Relaxed structures: Ge2Si

In strained Ge2Si, one Ge atom in 24 (next to 3 Ge and 1 Si) was replaced by Al, Ga or Sb. All runs used one cell of 36 atoms, in which the atoms and the lattice normal to the strained plane relaxed.

Al substituting for Ge (next to 3 Ge and 1 Si) in Ge2Si (C2/m), under +0.5% of biaxial strain in the (001) plane ({311} on the underlying cubic axes), 1 in 24, relaxed in PBEsol (GPAW):
36
Lattice="-4.5772 -7.6311 0.0073 -8.0392 3.8152 0.0073 -4.5636 -1.3803 -10.0912" pbc="T T T"
Ge -13.178 -6.068 -9.421
Ge -14.332 -2.252 -9.421
Ge -7.447 -2.252 -9.429
Ge -10.845 -5.364 -8.997
Ge -5.126 -1.55 -9
Ge -12 -1.546 -8.997
Si -9.707 -7.098 -7.762
Si -10.832 -3.276 -7.769
Si -12.014 0.528 -7.762
Si -7.48 -6.438 -7.354
Si -8.611 -2.604 -7.351
Si -9.794 1.213 -7.354
Ge -7.451 -4.351 -6.133
Ge -14.328 -4.334 -6.104
Ge -8.613 -0.508 -6.133
Ge -12.003 -3.63 -5.695
Ge -5.141 -3.628 -5.698
Ge -6.29 0.171 -5.698
Ge -10.894 -5.385 -4.396
Ge -12.052 -1.555 -4.396
Al -5.157 -1.56 -4.374
Ge -8.565 -4.679 -3.953
Ge -9.723 -0.853 -3.953
Ge -2.832 -0.857 -3.952
Si -7.382 -6.403 -2.729
Si -8.57 -2.592 -2.711
Si -9.693 1.238 -2.729
Si -5.172 -5.716 -2.311
Si -6.361 -1.924 -2.29
Si -7.473 1.892 -2.311
Ge -12.078 -3.653 -1.072
Ge -5.177 -3.638 -1.076
Ge -6.325 0.159 -1.076
Ge -2.844 -2.938 -0.663
Ge -3.996 0.869 -0.663
Ge -9.756 -2.951 -0.645

Ga substituting for Ge (next to 3 Ge and 1 Si) in Ge2Si (C2/m), under +0.5% of biaxial strain in the (001) plane ({311} on the underlying cubic axes), 1 in 24, relaxed in PBEsol (GPAW):
36
Lattice="-4.5772 -7.6311 0.0086 -8.0392 3.8152 0.0086 -4.5616 -1.3797 -10.0784" pbc="T T T"
Ge -13.175 -6.067 -9.407
Ge -14.329 -2.252 -9.407
Ge -7.445 -2.252 -9.417
Ge -10.844 -5.364 -8.984
Ge -11.999 -1.545 -8.984
Ge -5.122 -1.549 -8.988
Si -10.833 -3.276 -7.757
Si -9.702 -7.098 -7.748
Si -12.01 0.531 -7.748
Si -7.476 -6.434 -7.342
Si -8.611 -2.604 -7.34
Si -9.789 1.212 -7.342
Ge -14.332 -4.335 -6.093
Ge -7.446 -4.346 -6.122
Ge -8.606 -0.509 -6.122
Ge -12.006 -3.631 -5.684
Ge -5.138 -3.614 -5.68
Ge -6.28 0.161 -5.68
Ge -10.892 -5.387 -4.387
Ge -12.052 -1.553 -4.387
Ga -5.157 -1.56 -4.367
Ge -2.851 -0.862 -3.951
Ge -8.565 -4.678 -3.947
Ge -9.722 -0.853 -3.947
Si -7.387 -6.406 -2.726
Si -8.563 -2.59 -2.709
Si -9.699 1.239 -2.726
Si -5.174 -5.719 -2.308
Si -6.349 -1.92 -2.303
Si -7.476 1.893 -2.308
Ge -12.074 -3.652 -1.069
Ge -5.179 -3.638 -1.077
Ge -6.327 0.158 -1.077
Ge -2.846 -2.939 -0.662
Ge -3.998 0.869 -0.662
Ge -9.751 -2.949 -0.643

Sb substituting for Ge (next to 3 Ge and 1 Si) in Ge2Si (C2/m), under +0.5% of biaxial strain in the (001) plane ({311} on the underlying cubic axes), 1 in 24, relaxed in PBEsol (GPAW):
36
Lattice="-4.5772 -7.6311 0.0063 -8.0392 3.8152 0.0063 -4.5648 -1.3807 -10.2091" pbc="T T T"
Ge -13.18 -6.069 -9.531
Ge -14.334 -2.253 -9.531
Ge -7.45 -2.253 -9.539
Ge -10.852 -5.358 -9.102
Ge -12.002 -1.554 -9.102
Ge -5.127 -1.551 -9.119
Si -9.685 -7.095 -7.891
Si -10.839 -3.278 -7.862
Si -11.994 0.538 -7.891
Si -7.469 -6.427 -7.455
Si -8.62 -2.607 -7.458
Si -9.779 1.21 -7.455
Ge -7.501 -4.353 -6.209
Ge -14.323 -4.332 -6.224
Ge -8.657 -0.534 -6.209
Ge -5.132 -3.777 -5.86
Ge -6.365 0.3 -5.86
Ge -11.998 -3.629 -5.774
Ge -10.904 -5.351 -4.407
Ge -12.042 -1.589 -4.407
Sb -5.158 -1.56 -4.44
Ge -8.561 -4.673 -3.997
Ge -9.716 -0.855 -3.997
Ge -2.659 -0.804 -3.979
Si -7.399 -6.376 -2.725
Si -8.595 -2.599 -2.741
Si -9.693 1.207 -2.725
Si -5.179 -5.728 -2.33
Si -7.485 1.898 -2.33
Si -6.406 -1.937 -2.212
Ge -12.074 -3.652 -1.083
Ge -5.167 -3.664 -1.068
Ge -6.332 0.186 -1.068
Ge -2.843 -2.939 -0.655
Ge -3.995 0.871 -0.655
Ge -9.746 -2.948 -0.646
